Crystal record: BaGe2O5 (C2/m)

This crystal was modelled from BaTi2O5 (C2/m) by replacing Ti by Ge.

We optimised the atoms and lattice with plane-wave r2SCAN in VASP, keeping the symmetry. For comparison we relaxed it with PBEsol (VASP) and the machine-learned potential PET-OMat-S.

Computing times, on virtual CPUs of a shared Intel Xeon server
Method | k-points | One run
r2SCAN (VASP) | 8×8×3 | 6.1 min on 16 CPUs
PBEsol (VASP) | 8×8×3 | 3.1 min on 16 CPUs
PET-OMat-S | n/a | under 1 s on 1 CPU
One run is the wall time to compute the 24-atom cell from scratch, at fixed geometry with those k-points, plus any analysis of its bands, orbitals and charges, which differs between methods.

Property | r2SCAN | PBEsol | PET-OMat-S
Band gap (eV) | 2.34 | 1.72 | n/a
Formation energy (eV/atom) | −2.180 | −2.085 | n/a
Volume per atom (Å³) | 12.38 | 12.32 | 13.02
Bulk modulus (GPa) | n/a | n/a | 102
Harmonic-mean electron mass (m_e) | 0.356 | 0.337 | n/a
Harmonic-mean hole mass (m_e) | 4.40 | 4.17 | n/a

In r2SCAN the gap is indirect; the valence edge is mainly O p; the conduction edge is mainly Ge s, O s and O p.

At 0 K, PET-OMat-S finds it unstable, with imaginary vibration in a supercell of 48 atoms (down to 46i cm⁻¹).

The crystal is monoclinic, C2/m (No. 12), with a = 16.375 Å, b = 3.847 Å, c = 9.556 Å, β = 99.3°. Its sites are O 2d (0, 1/2, 1/2), 4i (0.0270, 0, 0.701), 4i (0.1904, 0, 0.168), 4i (0.7711, 0, 0.099), 4i (0.2928, 0, 0.633), 4i (0.3602, 0, 0.289), 4i (0.3788, 0, 0.013), 4i (0.5549, 0, 0.204); Ge 4i (0.2961, 0, 0.117), 4i (0.6670, 0, 0.185), 4i (0.4730, 0, 0.308); Ba 2a (0, 0, 0), 4i (0.1404, 0, 0.497).